Relaxed structures: In8P3As5

The P and As atoms of In8P3As5 were arranged in different patterns on the sites that they share. All patterns used one cell of 16 atoms with 8 of these sites, and the atoms and the lattice relaxed.

In8P3As5 (Pm), Pm order with 46% unlike pairs, relaxed in r2SCAN (VASP):
{"group": "Pm", "cell": {"a": 7.384, "b": 4.266, "c": 14.147, "beta": 100.05}, "sites": [["As", "1a", 0.5015, 0, 0.5016], ["As", "1a", 0.9977, 0, 0.9977], ["As", "1b", 0.2494, 0.5, 0.25], ["As", "1b", 0.5012, 0.5, 0.9984], ["As", "1b", 0.9992, 0.5, 0.5008], ["In", "1a", 0.1887, 0, 0.566], ["In", "1a", 0.4434, 0, 0.3121], ["In", "1a", 0.6883, 0, 0.0659], ["In", "1a", 0.9357, 0, 0.8083], ["In", "1b", 0.1876, 0.5, 0.0611], ["In", "1b", 0.4366, 0.5, 0.8085], ["In", "1b", 0.6891, 0.5, 0.5674], ["In", "1b", 0.931, 0.5, 0.3111], ["P", "1a", 0.25, 0, 0.7503], ["P", "1a", 0.7504, 0, 0.2503], ["P", "1b", 0.7503, 0.5, 0.7507]]}

In8P3As5 (Pm), Pm order with 46% unlike pairs, relaxed in PBEsol (GPAW):
{"group": "Pm", "cell": {"a": 7.346, "b": 4.243, "c": 14.082, "beta": 100.06}, "sites": [["As", "1a", 0.5014, 0, 0.5015], ["As", "1a", 0.9973, 0, 0.9975], ["As", "1b", 0.2493, 0.5, 0.2499], ["As", "1b", 0.5011, 0.5, 0.9982], ["As", "1b", 0.9991, 0.5, 0.5007], ["In", "1a", 0.1888, 0, 0.5663], ["In", "1a", 0.4438, 0, 0.3121], ["In", "1a", 0.6883, 0, 0.0661], ["In", "1a", 0.9357, 0, 0.8081], ["In", "1b", 0.1877, 0.5, 0.0611], ["In", "1b", 0.4365, 0.5, 0.8082], ["In", "1b", 0.6893, 0.5, 0.5678], ["In", "1b", 0.9308, 0.5, 0.3111], ["P", "1a", 0.25, 0, 0.7504], ["P", "1a", 0.7506, 0, 0.2503], ["P", "1b", 0.7503, 0.5, 0.7508]]}

In8P3As5 (Pm), Pm order with 54% unlike pairs, relaxed in r2SCAN (VASP):
{"group": "Pm", "cell": {"a": 7.386, "b": 4.266, "c": 14.142, "beta": 100.04}, "sites": [["As", "1a", 0.4996, 0, 0.4997], ["As", "1b", 0.001, 0.5, 0.5001], ["As", "1b", 0.2487, 0.5, 0.2485], ["As", "1b", 0.5005, 0.5, 0.0003], ["As", "1b", 0.752, 0.5, 0.7525], ["In", "1a", 0.1885, 0, 0.5669], ["In", "1a", 0.4432, 0, 0.3099], ["In", "1a", 0.6944, 0, 0.064], ["In", "1a", 0.9443, 0, 0.8162], ["In", "1b", 0.1815, 0.5, 0.06], ["In", "1b", 0.432, 0.5, 0.811], ["In", "1b", 0.689, 0.5, 0.5639], ["In", "1b", 0.9319, 0.5, 0.3106], ["P", "1a", 0.0008, 0, 0.0006], ["P", "1a", 0.2498, 0, 0.7517], ["P", "1a", 0.7519, 0, 0.2491]]}

In8P3As5 (Pm), Pm order with 54% unlike pairs, relaxed in PBEsol (GPAW):
{"group": "Pm", "cell": {"a": 7.351, "b": 4.242, "c": 14.076, "beta": 100.03}, "sites": [["As", "1a", 0.4994, 0, 0.4996], ["As", "1b", 0.001, 0.5, 0.4999], ["As", "1b", 0.2486, 0.5, 0.2485], ["As", "1b", 0.5004, 0.5, 0.0003], ["As", "1b", 0.7519, 0.5, 0.7525], ["In", "1a", 0.1887, 0, 0.5673], ["In", "1a", 0.4436, 0, 0.3098], ["In", "1a", 0.6946, 0, 0.064], ["In", "1a", 0.9447, 0, 0.8165], ["In", "1b", 0.1813, 0.5, 0.0599], ["In", "1b", 0.4318, 0.5, 0.811], ["In", "1b", 0.6894, 0.5, 0.5641], ["In", "1b", 0.9316, 0.5, 0.3104], ["P", "1a", 0.0008, 0, 0.0006], ["P", "1a", 0.2497, 0, 0.7518], ["P", "1a", 0.7519, 0, 0.2489]]}

In8P3As5 (Pm), Pm order with 50% unlike pairs, relaxed in r2SCAN (VASP):
{"group": "Pm", "cell": {"a": 7.386, "b": 4.266, "c": 14.141, "beta": 100.05}, "sites": [["As", "1a", 0.252, 0, 0.752], ["As", "1a", 0.5033, 0, 0.501], ["As", "1a", 0.9978, 0, 0.9997], ["As", "1b", 0.2505, 0.5, 0.249], ["As", "1b", 0.9971, 0.5, 0.4989], ["In", "1a", 0.1885, 0, 0.5623], ["In", "1a", 0.4441, 0, 0.3117], ["In", "1a", 0.6825, 0, 0.0643], ["In", "1a", 0.9316, 0, 0.8108], ["In", "1b", 0.1939, 0.5, 0.0596], ["In", "1b", 0.4453, 0.5, 0.8165], ["In", "1b", 0.689, 0.5, 0.5684], ["In", "1b", 0.9301, 0.5, 0.3089], ["P", "1a", 0.7492, 0, 0.2486], ["P", "1b", 0.504, 0.5, 0.0013], ["P", "1b", 0.7503, 0.5, 0.7522]]}

In8P3As5 (Pm), Pm order with 50% unlike pairs, relaxed in PBEsol (GPAW):
{"group": "Pm", "cell": {"a": 7.352, "b": 4.241, "c": 14.076, "beta": 100.06}, "sites": [["As", "1a", 0.2518, 0, 0.7519], ["As", "1a", 0.5033, 0, 0.5008], ["As", "1a", 0.9976, 0, 0.9997], ["As", "1b", 0.2502, 0.5, 0.2488], ["As", "1b", 0.9967, 0.5, 0.4987], ["In", "1a", 0.1888, 0, 0.5624], ["In", "1a", 0.4445, 0, 0.3115], ["In", "1a", 0.6823, 0, 0.0643], ["In", "1a", 0.9315, 0, 0.8109], ["In", "1b", 0.1943, 0.5, 0.0595], ["In", "1b", 0.4457, 0.5, 0.8167], ["In", "1b", 0.6893, 0.5, 0.5689], ["In", "1b", 0.9298, 0.5, 0.3087], ["P", "1a", 0.7492, 0, 0.2484], ["P", "1b", 0.5041, 0.5, 0.0013], ["P", "1b", 0.7502, 0.5, 0.7524]]}

In8P3As5 (Pm), Pm order with 33% unlike pairs, relaxed in r2SCAN (VASP):
{"group": "Pm", "cell": {"a": 7.384, "b": 4.266, "c": 14.147, "beta": 100.05}, "sites": [["As", "1a", 0.2491, 0, 0.7512], ["As", "1a", 0.4993, 0, 0.4966], ["As", "1b", 0.5011, 0.5, 0.0033], ["As", "1b", 0.7528, 0.5, 0.752], ["As", "1b", 0.9995, 0.5, 0.4969], ["In", "1a", 0.1874, 0, 0.562], ["In", "1a", 0.436, 0, 0.3063], ["In", "1a", 0.695, 0, 0.0657], ["In", "1a", 0.9398, 0, 0.8195], ["In", "1b", 0.1829, 0.5, 0.0647], ["In", "1b", 0.4391, 0.5, 0.8145], ["In", "1b", 0.6883, 0.5, 0.5622], ["In", "1b", 0.9364, 0.5, 0.3077], ["P", "1a", 0.0022, 0, 0.0039], ["P", "1a", 0.7513, 0, 0.2495], ["P", "1b", 0.2491, 0.5, 0.2487]]}

In8P3As5 (Pm), Pm order with 33% unlike pairs, relaxed in PBEsol (GPAW):
{"group": "Pm", "cell": {"a": 7.346, "b": 4.244, "c": 14.084, "beta": 100.06}, "sites": [["As", "1a", 0.2489, 0, 0.7511], ["As", "1a", 0.4991, 0, 0.4962], ["As", "1b", 0.501, 0.5, 0.0034], ["As", "1b", 0.753, 0.5, 0.7518], ["As", "1b", 0.9994, 0.5, 0.4966], ["In", "1a", 0.1875, 0, 0.562], ["In", "1a", 0.4358, 0, 0.306], ["In", "1a", 0.6953, 0, 0.0659], ["In", "1a", 0.94, 0, 0.8201], ["In", "1b", 0.1827, 0.5, 0.0649], ["In", "1b", 0.4394, 0.5, 0.8148], ["In", "1b", 0.6884, 0.5, 0.5622], ["In", "1b", 0.9362, 0.5, 0.3073], ["P", "1a", 0.0023, 0, 0.0041], ["P", "1a", 0.7512, 0, 0.2496], ["P", "1b", 0.249, 0.5, 0.2488]]}
